Trigonal Si5Ge2Sn3 from first principles

The starting structure is that of Sn (Fd-3m), with 1/2 of the Sn replaced by Si and 1/5 of the Sn replaced by Ge in one ordered arrangement.

VASP relaxed the cell in PBEsol, with PBE PAW potentials (Si, Ge_d, Sn_d), a 500 eV cutoff, Gaussian smearing of 0.1 eV. A copy was also relaxed with the machine-learned potential PET-OMAD-S.

Computing times, on virtual CPUs of a shared server
Method | k-points | One run
PBEsol (VASP) | 9×9×9 | 2 min on 6 CPUs
r2SCAN (VASP) | 9×9×9 | 5.6 min on 4 CPUs
PET-OMAD-S | n/a | under 1 s on 1 CPU
One run is the wall time to compute the 10-atom cell from scratch, at fixed geometry with those k-points, plus any analysis of its bands, orbitals and charges, which differs between methods.

A machine-learned potential finds that this structure, once disturbed, distorts and gains at least 11 meV per atom. The density of states is a broadened average over interpolated bands, and can be 20% or more from the value at the Fermi level itself.

The crystal is trigonal (R3m). Its primitive cell in extended XYZ format, in Å:
10
Lattice="2.0398 -3.5331 0 4.0796 0 0 -2.0398 -1.1777 16.915" pbc="T T T"
Si 4.08 -2.355 6.235
Si 0 -2.355 8.588
Si 2.04 -1.178 9.24
Si 2.04 -1.178 11.593
Si 0 -2.355 15.908
Ge 2.04 -3.533 5.529
Ge 2.04 -3.533 12.307
Sn 2.04 -1.178 1.551
Sn 2.04 -3.533 2.897
Sn 2.04 -3.533 14.955

At 0 K, PET-OMAD-S finds it unstable, with imaginary vibration in a supercell of 40 atoms (down to 27i cm⁻¹). In PBEsol it is unstable against its elements.

Method | Formation energy (eV/atom) | Volume per atom (Å³) | Bulk modulus (GPa) | Density of states at E_F (states/eV per atom)
PBEsol | 0.134 | 24.38 | n/a | 0.14
PET-OMAD-S | 0.125 | 24.39 | 63 | n/a

It has no band gap in PBEsol. With 12×12×12 k-points in place of 9×9×9, PBEsol gives a density of states at E_F of 0.18 states/eV per atom.